Relaxed structures: SrMg2Pt

In SrMg2Pt, every Pt atom was replaced by Cu, Rh or Pd. Each began in the structure of SrMg2Pt, and the atoms and the lattice relaxed within its symmetry.

SrMg2Pt (R3m), relaxed in r2SCAN+SOC:
{"group": "R3m", "cell": {"a": 4.63, "c": 16.959}, "sites": [["Mg", "3a", 0, 0, 0.5292], ["Mg", "3a", 0, 0, 0.8039], ["Pt", "3a", 0, 0, 0.187], ["Sr", "3a", 0, 0, 0.9997]]}

SrMg2Cu (R3m), relaxed in PBEsol:
{"group": "R3m", "cell": {"a": 4.681, "c": 16.574}, "sites": [["Cu", "3a", 0, 0, 0.1905], ["Mg", "3a", 0, 0, 0.529], ["Mg", "3a", 0, 0, 0.7995], ["Sr", "3a", 0, 0, 0.0008]]}

SrMg2Cu (R3m), relaxed in r2SCAN+SOC:
{"group": "R3m", "cell": {"a": 4.71, "c": 17.012}, "sites": [["Cu", "3a", 0, 0, 0.8114], ["Mg", "3a", 0, 0, 0.1974], ["Mg", "3a", 0, 0, 0.4727], ["Sr", "3a", 0, 0, 0.9987]]}

SrMg2Pd (R3m), relaxed in PBEsol:
{"group": "R3m", "cell": {"a": 4.662, "c": 16.695}, "sites": [["Mg", "3a", 0, 0, 0.1995], ["Mg", "3a", 0, 0, 0.4696], ["Pd", "3a", 0, 0, 0.8113], ["Sr", "3a", 0, 0, 0.9998]]}

SrMg2Pd (R3m), relaxed in r2SCAN+SOC:
{"group": "R3m", "cell": {"a": 4.692, "c": 17.051}, "sites": [["Mg", "3a", 0, 0, 0.1971], ["Mg", "3a", 0, 0, 0.471], ["Pd", "3a", 0, 0, 0.8127], ["Sr", "3a", 0, 0, 0.9994]]}

SrMg2Cu (R3m), held on the lattice of SrMg2Pt, relaxed in r2SCAN:
{"group": "R3m", "cell": {"a": 4.635, "c": 16.989}, "sites": [["Cu", "3a", 0, 0, 0.1889], ["Mg", "3a", 0, 0, 0.529], ["Mg", "3a", 0, 0, 0.8012], ["Sr", "3a", 0, 0, 0.0007]]}

SrMg2Cu (R3m), held on the lattice of SrMg2Pt, relaxed in PBEsol:
{"group": "R3m", "cell": {"a": 4.619, "c": 16.601}, "sites": [["Cu", "3a", 0, 0, 0.1905], ["Mg", "3a", 0, 0, 0.5303], ["Mg", "3a", 0, 0, 0.7987], ["Sr", "3a", 0, 0, 0.0003]]}

SrMg2Cu (R3m), held on the lattice of SrMg2Pt, relaxed in r2SCAN+SOC:
{"group": "R3m", "cell": {"a": 4.63, "c": 16.958}, "sites": [["Cu", "3a", 0, 0, 0.189], ["Mg", "3a", 0, 0, 0.529], ["Mg", "3a", 0, 0, 0.8011], ["Sr", "3a", 0, 0, 0.0007]]}
